Relaxed structures: Al7P2As3Sb2

One point defect at a time was put into Al7P2As3Sb2: P vacancy (site 2 of 2); Al-on-As antisite (site 1 of 3); As vacancy (site 3 of 3). The perfect cell has 56 atoms. Its lattice was held, and the atoms relaxed.

Al7P2As3Sb2 (R3m), relaxed in r2SCAN+D3(BJ)-ATM:
{"group": "R3m", "cell": {"a": 4.056, "c": 69.787}, "sites": [["Al", "3a", 0, 0, 0.0001], ["Al", "3a", 0, 0, 0.1435], ["Al", "3a", 0, 0, 0.2805], ["Al", "3a", 0, 0, 0.4303], ["Al", "3a", 0, 0, 0.5698], ["Al", "3a", 0, 0, 0.7197], ["Al", "3a", 0, 0, 0.8566], ["As", "3a", 0, 0, 0.1786], ["As", "3a", 0, 0, 0.4654], ["As", "3a", 0, 0, 0.8917], ["P", "3a", 0, 0, 0.6038], ["P", "3a", 0, 0, 0.7536], ["Sb", "3a", 0, 0, 0.0379], ["Sb", "3a", 0, 0, 0.3184]]}

A neutral P vacancy (site 2 of 2) in Al7P2As3Sb2 (R3m), 56-atom cell, spin-polarized, relaxed in r2SCAN:
{"group": "R3m", "cell": {"a": 8.143, "c": 70.034}, "sites": [["Al", "3a", 0, 0, 0.0703], ["Al", "3a", 0, 0, 0.2181], ["Al", "3a", 0, 0, 0.3587], ["Al", "3a", 0, 0, 0.4999], ["Al", "3a", 0, 0, 0.6438], ["Al", "3a", 0, 0, 0.7641], ["Al", "3a", 0, 0, 0.9308], ["Al", "9b", 0.0014, 0.5007, 0.9303], ["Al", "9b", 0.0018, 0.5009, 0.3577], ["Al", "9b", 0.007, 0.5035, 0.7808], ["Al", "9b", 0.0078, 0.5039, 0.4977], ["Al", "9b", 0.1667, 0.3334, 0.4057], ["Al", "9b", 0.1672, 0.3344, 0.5528], ["Al", "9b", 0.1672, 0.3345, 0.9776], ["As", "3a", 0, 0, 0.0352], ["As", "3a", 0, 0, 0.323], ["As", "3a", 0, 0, 0.6083], ["As", "9b", 0.001, 0.5005, 0.3223], ["As", "9b", 0.1671, 0.3341, 0.9422], ["As", "9b", 0.1685, 0.3371, 0.37], ["P", "3a", 0, 0, 0.8966], ["P", "9b", 0.0016, 0.5008, 0.896], ["P", "9b", 0.0019, 0.501, 0.7473], ["Sb", "3a", 0, 0, 0.1789], ["Sb", "3a", 0, 0, 0.4623], ["Sb", "9b", 0.0351, 0.5176, 0.4595], ["Sb", "9b", 0.1682, 0.3363, 0.5146]]}

A neutral P vacancy (site 2 of 2) in Al7P2As3Sb2 (R3m), 56-atom cell, spin-polarized, relaxed in PBEsol:
{"group": "R3m", "cell": {"a": 8.128, "c": 69.905}, "sites": [["Al", "3a", 0, 0, 0.0705], ["Al", "3a", 0, 0, 0.2179], ["Al", "3a", 0, 0, 0.359], ["Al", "3a", 0, 0, 0.4998], ["Al", "3a", 0, 0, 0.6437], ["Al", "3a", 0, 0, 0.7634], ["Al", "3a", 0, 0, 0.9308], ["Al", "9b", 0.0017, 0.5009, 0.9302], ["Al", "9b", 0.002, 0.501, 0.3578], ["Al", "9b", 0.0088, 0.5044, 0.7809], ["Al", "9b", 0.0092, 0.5046, 0.4975], ["Al", "9b", 0.1672, 0.3345, 0.5529], ["Al", "9b", 0.1674, 0.3348, 0.9777], ["Al", "9b", 0.168, 0.3359, 0.406], ["As", "3a", 0, 0, 0.0353], ["As", "3a", 0, 0, 0.3232], ["As", "3a", 0, 0, 0.6081], ["As", "9b", 0.0013, 0.5006, 0.3223], ["As", "9b", 0.1672, 0.3343, 0.9422], ["As", "9b", 0.1687, 0.3374, 0.3702], ["P", "3a", 0, 0, 0.8966], ["P", "9b", 0.0018, 0.5009, 0.7474], ["P", "9b", 0.0021, 0.5011, 0.8958], ["Sb", "3a", 0, 0, 0.1785], ["Sb", "3a", 0, 0, 0.4622], ["Sb", "9b", 0.0406, 0.5203, 0.4593], ["Sb", "9b", 0.1683, 0.3365, 0.5147]]}

A neutral Al-on-As antisite (site 1 of 3) in Al7P2As3Sb2 (R3m), 56-atom cell, relaxed in r2SCAN:
{"group": "R3m", "cell": {"a": 8.143, "c": 70.034}, "sites": [["Al", "3a", 0, 0, 0.0705], ["Al", "3a", 0, 0, 0.2178], ["Al", "3a", 0, 0, 0.3566], ["Al", "3a", 0, 0, 0.5], ["Al", "3a", 0, 0, 0.61], ["Al", "3a", 0, 0, 0.6453], ["Al", "3a", 0, 0, 0.7796], ["Al", "3a", 0, 0, 0.9301], ["Al", "9b", 0.0008, 0.5004, 0.0697], ["Al", "9b", 0.0011, 0.5005, 0.6439], ["Al", "9b", 0.0025, 0.5012, 0.4993], ["Al", "9b", 0.0086, 0.5043, 0.9289], ["Al", "9b", 0.167, 0.3341, 0.5527], ["Al", "9b", 0.1675, 0.335, 0.1136], ["Al", "9b", 0.1685, 0.337, 0.6906], ["As", "3a", 0, 0, 0.0358], ["As", "3a", 0, 0, 0.3215], ["As", "9b", 0.0005, 0.5002, 0.0347], ["As", "9b", 0.0013, 0.5007, 0.6084], ["As", "9b", 0.1686, 0.3373, 0.6558], ["P", "3a", 0, 0, 0.7461], ["P", "3a", 0, 0, 0.8962], ["P", "9b", 0.0044, 0.5022, 0.8951], ["P", "9b", 0.1673, 0.3346, 0.08], ["Sb", "3a", 0, 0, 0.1802], ["Sb", "3a", 0, 0, 0.4625], ["Sb", "9b", 0.0014, 0.5007, 0.4618], ["Sb", "9b", 0.1673, 0.3346, 0.5148]]}

A neutral Al-on-As antisite (site 1 of 3) in Al7P2As3Sb2 (R3m), 56-atom cell, relaxed in PBEsol:
{"group": "R3m", "cell": {"a": 8.128, "c": 69.905}, "sites": [["Al", "3a", 0, 0, 0.0707], ["Al", "3a", 0, 0, 0.2178], ["Al", "3a", 0, 0, 0.3566], ["Al", "3a", 0, 0, 0.5002], ["Al", "3a", 0, 0, 0.6099], ["Al", "3a", 0, 0, 0.6453], ["Al", "3a", 0, 0, 0.7794], ["Al", "3a", 0, 0, 0.9302], ["Al", "9b", 0.001, 0.5005, 0.0697], ["Al", "9b", 0.001, 0.5005, 0.6439], ["Al", "9b", 0.0031, 0.5015, 0.4993], ["Al", "9b", 0.0074, 0.5037, 0.9289], ["Al", "9b", 0.167, 0.334, 0.5529], ["Al", "9b", 0.1677, 0.3355, 0.1136], ["Al", "9b", 0.1687, 0.3374, 0.6906], ["As", "3a", 0, 0, 0.036], ["As", "3a", 0, 0, 0.3214], ["As", "9b", 0.0005, 0.5002, 0.0347], ["As", "9b", 0.0009, 0.5005, 0.6084], ["As", "9b", 0.1686, 0.3373, 0.6558], ["P", "3a", 0, 0, 0.7458], ["P", "3a", 0, 0, 0.8962], ["P", "9b", 0.0048, 0.5024, 0.895], ["P", "9b", 0.1674, 0.3348, 0.0799], ["Sb", "3a", 0, 0, 0.1801], ["Sb", "3a", 0, 0, 0.4627], ["Sb", "9b", 0.0017, 0.5008, 0.4617], ["Sb", "9b", 0.1674, 0.3349, 0.515]]}

A neutral As vacancy (site 3 of 3) in Al7P2As3Sb2 (R3m), 56-atom cell, spin-polarized, relaxed in r2SCAN:
{"group": "R3m", "cell": {"a": 8.143, "c": 70.034}, "sites": [["Al", "3a", 0, 0, 0.1453], ["Al", "3a", 0, 0, 0.2801], ["Al", "3a", 0, 0, 0.4303], ["Al", "3a", 0, 0, 0.5632], ["Al", "3a", 0, 0, 0.7199], ["Al", "3a", 0, 0, 0.8568], ["Al", "3a", 0, 0, 0.9982], ["Al", "9b", 0.0011, 0.5006, 0.7194], ["Al", "9b", 0.0011, 0.5006, 0.144], ["Al", "9b", 0.0022, 0.5011, 0.5698], ["Al", "9b", 0.0069, 0.5034, 0.2789], ["Al", "9b", 0.1671, 0.3342, 0.333], ["Al", "9b", 0.1673, 0.3346, 0.7641], ["Al", "9b", 0.1704, 0.3407, 0.1918], ["As", "3a", 0, 0, 0.1096], ["As", "3a", 0, 0, 0.8217], ["As", "9b", 0.0009, 0.5005, 0.1087], ["As", "9b", 0.0013, 0.5006, 0.5349], ["As", "9b", 0.169, 0.338, 0.1563], ["P", "3a", 0, 0, 0.2463], ["P", "3a", 0, 0, 0.3961], ["P", "9b", 0.0079, 0.504, 0.2449], ["P", "9b", 0.1671, 0.3341, 0.73], ["Sb", "3a", 0, 0, 0.6818], ["Sb", "3a", 0, 0, 0.9599], ["Sb", "9b", 0.0029, 0.5015, 0.6812], ["Sb", "9b", 0.1672, 0.3344, 0.2952]]}

A neutral As vacancy (site 3 of 3) in Al7P2As3Sb2 (R3m), 56-atom cell, spin-polarized, relaxed in PBEsol:
{"group": "R3m", "cell": {"a": 8.128, "c": 69.905}, "sites": [["Al", "3a", 0, 0, 0.1463], ["Al", "3a", 0, 0, 0.2796], ["Al", "3a", 0, 0, 0.4304], ["Al", "3a", 0, 0, 0.5604], ["Al", "3a", 0, 0, 0.7204], ["Al", "3a", 0, 0, 0.8571], ["Al", "3a", 0, 0, 0.9976], ["Al", "9b", 0.0015, 0.5008, 0.7196], ["Al", "9b", 0.0019, 0.501, 0.1443], ["Al", "9b", 0.0037, 0.5019, 0.5696], ["Al", "9b", 0.0093, 0.5046, 0.2779], ["Al", "9b", 0.1673, 0.3345, 0.3329], ["Al", "9b", 0.1678, 0.3356, 0.7645], ["Al", "9b", 0.1756, 0.3512, 0.1927], ["As", "3a", 0, 0, 0.1102], ["As", "3a", 0, 0, 0.8218], ["As", "9b", 0.0012, 0.5006, 0.1089], ["As", "9b", 0.1667, 0.3334, 0.8681], ["As", "9b", 0.1697, 0.3395, 0.1569], ["P", "3a", 0, 0, 0.2459], ["P", "3a", 0, 0, 0.3961], ["P", "9b", 0.012, 0.506, 0.2441], ["P", "9b", 0.1673, 0.3346, 0.7302], ["Sb", "3a", 0, 0, 0.6822], ["Sb", "3a", 0, 0, 0.9591], ["Sb", "9b", 0.0044, 0.5022, 0.6812], ["Sb", "9b", 0.1675, 0.335, 0.2951]]}

A neutral As vacancy (site 3 of 3) in Al7P2As3Sb2 (R3m), 56-atom cell, spin-polarized, relaxed in r2SCAN+D3(BJ)-ATM:
{"group": "R3m", "cell": {"a": 8.112, "c": 69.787}, "sites": [["Al", "3a", 0, 0, 0.1455], ["Al", "3a", 0, 0, 0.2801], ["Al", "3a", 0, 0, 0.4303], ["Al", "3a", 0, 0, 0.5628], ["Al", "3a", 0, 0, 0.72], ["Al", "3a", 0, 0, 0.8568], ["Al", "3a", 0, 0, 0.9981], ["Al", "9b", 0.0012, 0.5006, 0.144], ["Al", "9b", 0.0013, 0.5006, 0.7194], ["Al", "9b", 0.0023, 0.5011, 0.5698], ["Al", "9b", 0.0076, 0.5038, 0.2788], ["Al", "9b", 0.1671, 0.3343, 0.333], ["Al", "9b", 0.1674, 0.3348, 0.7642], ["Al", "9b", 0.1713, 0.3425, 0.1919], ["As", "3a", 0, 0, 0.1097], ["As", "3a", 0, 0, 0.8217], ["As", "9b", 0.001, 0.5005, 0.1087], ["As", "9b", 0.0011, 0.5006, 0.5349], ["As", "9b", 0.1692, 0.3384, 0.1564], ["P", "3a", 0, 0, 0.2463], ["P", "3a", 0, 0, 0.3961], ["P", "9b", 0.0088, 0.5044, 0.2448], ["P", "9b", 0.1671, 0.3343, 0.73], ["Sb", "3a", 0, 0, 0.6819], ["Sb", "3a", 0, 0, 0.9597], ["Sb", "9b", 0.0034, 0.5017, 0.6812], ["Sb", "9b", 0.1672, 0.3345, 0.2952]]}
